Relaxed structures: GaN

The amount of Cl in GaN was varied, by putting it in place of one N atom in cells of 36, 16 and 8 atoms. In each cell the atoms and the lattice relaxed.

GaN (P63mc), relaxed in LAK (VASP):
{"group": "P6_3mc", "cell": {"a": 3.221, "c": 5.248}, "sites": [["Ga", "2b", "1/3", "2/3", 0.5003], ["N", "2b", "1/3", "2/3", 0.1229]]}

Cl substituting for N in GaN (P63mc), 5.56% Cl, spin-polarized, relaxed in r2SCAN (our DFT code):
{"group": "R3m", "cell": {"a": 9.701, "c": 15.929}, "sites": [["Cl", "3a", 0, 0, 0.9027], ["Ga", "3a", 0, 0, 0.1108], ["Ga", "3a", 0, 0, 0.4451], ["Ga", "3a", 0, 0, 0.7494], ["Ga", "9b", 0.0597, 0.5298, 0.6219], ["Ga", "9b", 0.1082, 0.5541, 0.2752], ["Ga", "9b", 0.1098, 0.2196, 0.2788], ["Ga", "18c", 0.0018, 0.3339, 0.4455], ["N", "3a", 0, 0, 0.2347], ["N", "3a", 0, 0, 0.5716], ["N", "9b", 0.1073, 0.5536, 0.4005], ["N", "9b", 0.1091, 0.5545, 0.7392], ["N", "9b", 0.1105, 0.5552, 0.071], ["N", "18c", 0.0031, 0.3341, 0.2357]]}

Cl substituting for N in GaN (P63mc), 5.56% Cl, spin-polarized, relaxed in PBEsol (our DFT code):
{"group": "R3m", "cell": {"a": 9.697, "c": 15.926}, "sites": [["Cl", "3a", 0, 0, 0.9025], ["Ga", "3a", 0, 0, 0.1108], ["Ga", "3a", 0, 0, 0.4451], ["Ga", "3a", 0, 0, 0.7494], ["Ga", "9b", 0.0604, 0.5302, 0.6218], ["Ga", "9b", 0.1082, 0.5541, 0.2753], ["Ga", "9b", 0.1098, 0.2197, 0.2789], ["Ga", "18c", 0.0018, 0.334, 0.4455], ["N", "3a", 0, 0, 0.2348], ["N", "3a", 0, 0, 0.5715], ["N", "9b", 0.1069, 0.5535, 0.4005], ["N", "9b", 0.1091, 0.5546, 0.7393], ["N", "9b", 0.1105, 0.5553, 0.0709], ["N", "18c", 0.0032, 0.3341, 0.2357]]}

Cl substituting for N in GaN (P63mc), 12.5% Cl, relaxed in r2SCAN (our DFT code):
16
Lattice="-3.2761 0.0015 5.404 3.2761 0.0015 5.404 3.2761 5.6907 0.0016" pbc="T T T"
N 0.066 1.846 1.943
Cl 1.638 4.747 2.064
Ga 1.638 0.963 2.625
Ga 3.683 3.54 2.865
N 1.638 0.973 4.671
N -1.638 0.922 4.773
N 0.039 3.803 4.789
N 3.237 3.803 4.789
Ga 4.914 4.761 5.096
Ga -0.009 1.884 5.413
Ga 3.285 1.884 5.413
Ga 1.638 4.768 5.417
N -0.066 1.847 7.347
N 1.638 4.84 7.375
Ga 1.638 1.429 8.303
Ga 2.869 3.541 8.268

Cl substituting for N in GaN (P63mc), 12.5% Cl, relaxed in PBEsol (our DFT code):
16
Lattice="-3.2755 0.0009 5.4023 3.2755 0.0009 5.4023 3.2755 5.688 0.0009" pbc="T T T"
N 0.064 1.846 1.944
Cl 1.638 4.744 2.062
Ga 1.638 0.964 2.629
Ga 3.675 3.542 2.863
N 1.638 0.973 4.669
N -1.638 0.921 4.771
N 0.042 3.799 4.788
N 3.233 3.799 4.788
Ga 4.913 4.755 5.088
Ga -0.009 1.883 5.408
Ga 3.285 1.883 5.408
Ga 1.638 4.765 5.417
N -0.064 1.847 7.346
N 1.638 4.836 7.376
Ga 1.638 1.418 8.297
Ga 2.876 3.543 8.265

Cl substituting for N in GaN (P63mc), 25% Cl, relaxed in r2SCAN (our DFT code):
8
Lattice="3.1844 0 0 -1.5922 -2.7577 0 0 0 -13.1517" pbc="T T T"
Ga 1.592 -0.919 -12.564
N 1.592 -0.919 -10.618
Ga 0 -1.838 -9.972
N 0 -1.838 -8.026
Ga 1.592 -0.919 -7.38
Cl 1.592 -0.919 -5.195
Ga 0 -1.838 -2.043
N 0 -1.838 -0.049

Cl substituting for N in GaN (P63mc), 25% Cl, relaxed in PBEsol (our DFT code):
8
Lattice="3.1906 0 0 -1.5953 -2.7632 0 0 0 -12.6655" pbc="T T T"
Ga 1.595 -0.921 -12.185
N 1.595 -0.921 -10.232
Ga 0 -1.842 -9.597
N 0 -1.842 -7.644
Ga 1.595 -0.921 -7.009
Cl 1.595 -0.921 -4.813
Ga 0 -1.842 -2.158
N 0 -1.842 -0.145

Cl substituting for N in GaN (P63mc), 25% Cl, relaxed in LAK (VASP):
8
Lattice="3.2313 0 0 -1.6157 -2.7984 0 0 0 -13.243" pbc="T T T"
Ga 1.616 -0.933 -12.659
N 1.616 -0.933 -10.692
Ga 0 -1.866 -10.033
N 0 -1.866 -8.071
Ga 1.616 -0.933 -7.419
Cl 1.616 -0.933 -5.224
Ga 0 -1.866 -2.075
N 0 -1.866 -0.062
